Relaxed structures: LaRh2CoB

One point defect at a time was put into LaRh2CoB: Rh vacancy; Co-on-La antisite. The perfect cell has 30 atoms. Its lattice was held, and the atoms relaxed.

LaRh2CoB (P4/mmm), spin-polarized, relaxed in PBEsol:
{"group": "P4/mmm", "cell": {"a": 4.212, "c": 4.052}, "sites": [["B", "1d", 0.5, 0.5, 0.5], ["Co", "1c", 0.5, 0.5, 0], ["La", "1a", 0, 0, 0], ["Rh", "2e", 0, 0.5, 0.5]]}

A neutral Rh vacancy in LaRh2CoB (P4/mmm), 30-atom cell, spin-polarized, relaxed in PBEsol:
{"group": "C2/m", "cell": {"a": 11.69, "b": 8.425, "c": 9.134, "beta": 106.43}, "sites": [["B", "2c", 0, 0, 0.5], ["B", "2d", 0, 0.5, 0.5], ["B", "4i", 0.1568, 0.5, 0.1546], ["B", "4i", 0.1667, 0, 0.1659], ["Co", "4i", 0.0821, 0, 0.3294], ["Co", "4i", 0.0941, 0.5, 0.34], ["Co", "4i", 0.2393, 0, 0.9901], ["La", "4f", 0.25, 0.25, 0.5], ["La", "8j", 0.0743, 0.2648, 0.8396], ["Rh", "2a", 0, 0, 0], ["Rh", "4h", 0, 0.2503, 0.5], ["Rh", "4i", 0.1637, 0, 0.6748], ["Rh", "4i", 0.1641, 0.5, 0.6695], ["Rh", "8j", 0.1778, 0.2524, 0.1694]]}

A neutral Co-on-La antisite in LaRh2CoB (P4/mmm), 30-atom cell, spin-polarized, relaxed in PBEsol:
{"group": "C2/m", "cell": {"a": 11.69, "b": 8.425, "c": 9.134, "beta": 106.43}, "sites": [["B", "4e", 0.25, 0.25, 0], ["B", "8j", 0.0826, 0.2497, 0.3343], ["Co", "2a", 0, 0, 0], ["Co", "4h", 0, 0.2505, 0.5], ["Co", "8j", 0.1532, 0.2298, 0.154], ["La", "2b", 0, 0.5, 0], ["La", "4i", 0.1645, 0.5, 0.6691], ["La", "4i", 0.1659, 0, 0.6669], ["Rh", "4f", 0.25, 0.25, 0.5], ["Rh", "4i", 0.0799, 0, 0.3153], ["Rh", "4i", 0.0832, 0.5, 0.3321], ["Rh", "4i", 0.2367, 0, 0.0029], ["Rh", "8j", 0.0785, 0.2369, 0.8452]]}
